Relaxed structures: InGa2As3

In InGa2As3, every As atom was replaced by P or Sb. Each began in the structure of InGa2As3, and the atoms and the lattice relaxed within its symmetry.

InGa2As3 (Imm2), relaxed in LDA (VASP):
{"group": "Imm2", "cell": {"a": 4.063, "b": 12.191, "c": 5.757}, "sites": [["As", "2b", 0, 0.5, 0.2235], ["As", "4d", 0, 0.1748, 0.2627], ["Ga", "4d", 0, 0.331, 0.0002], ["In", "2a", 0, 0, 0.0008]]}

InGa2P3 (Imm2), relaxed in LDA (VASP):
{"group": "Imm2", "cell": {"a": 3.909, "b": 11.742, "c": 5.551}, "sites": [["Ga", "4d", 0, 0.3309, 0.9998], ["In", "2a", 0, 0, 0.9988], ["P", "2b", 0, 0.5, 0.7784], ["P", "4d", 0, 0.1754, 0.7366]]}

InGa2Sb3 (Imm2), relaxed in LDA (VASP) (doubtful):
{"group": "Imm2", "cell": {"a": 4.377, "b": 13.132, "c": 6.194}, "sites": [["Ga", "4d", 0, 0.1686, 0.9998], ["In", "2b", 0, 0.5, 0.0011], ["Sb", "2a", 0, 0, 0.227], ["Sb", "4d", 0, 0.3261, 0.261]]}

InGa2P3 (Imm2), held on the lattice of InGa2As3, relaxed in LDA (VASP):
{"group": "Imm2", "cell": {"a": 4.063, "b": 12.191, "c": 5.757}, "sites": [["Ga", "4d", 0, 0.3309, 0.0013], ["In", "2a", 0, 0, 0.999], ["P", "2b", 0, 0.5, 0.2232], ["P", "4d", 0, 0.1748, 0.2626]]}
